Relaxed structures: TiNb6N7

In TiNb6N7, every Ti atom was replaced by Mo or Hf. Each began in the structure of TiNb6N7, and the atoms and the lattice relaxed within its symmetry.

TiNb6N7 (R-3m), unstable to distortion according to a learned potential, relaxed in LAK (VASP):
{"group": "R-3m", "cell": {"a": 3.131, "c": 55.129}, "sites": [["N", "3a", 0, 0, 0], ["N", "6c", 0, 0, 0.1454], ["N", "6c", 0, 0, 0.2853], ["N", "6c", 0, 0, 0.4295], ["Nb", "6c", 0, 0, 0.0721], ["Nb", "6c", 0, 0, 0.2125], ["Nb", "6c", 0, 0, 0.3574], ["Ti", "3b", 0, 0, 0.5]]}

MoNb6N7 (R-3m), unstable to distortion according to a learned potential, relaxed in LAK (VASP):
{"group": "R-3m", "cell": {"a": 3.18, "c": 53.909}, "sites": [["Mo", "3b", 0, 0, 0.5], ["N", "3a", 0, 0, 0], ["N", "6c", 0, 0, 0.1439], ["N", "6c", 0, 0, 0.2851], ["N", "6c", 0, 0, 0.43], ["Nb", "6c", 0, 0, 0.0725], ["Nb", "6c", 0, 0, 0.2131], ["Nb", "6c", 0, 0, 0.3575]]}

HfNb6N7 (R-3m), unstable to distortion according to a learned potential, relaxed in LAK (VASP):
{"group": "R-3m", "cell": {"a": 3.181, "c": 54.818}, "sites": [["Hf", "3b", 0, 0, 0.5], ["N", "3a", 0, 0, 0], ["N", "6c", 0, 0, 0.1441], ["N", "6c", 0, 0, 0.2859], ["N", "6c", 0, 0, 0.4273], ["Nb", "6c", 0, 0, 0.0704], ["Nb", "6c", 0, 0, 0.2147], ["Nb", "6c", 0, 0, 0.3574]]}
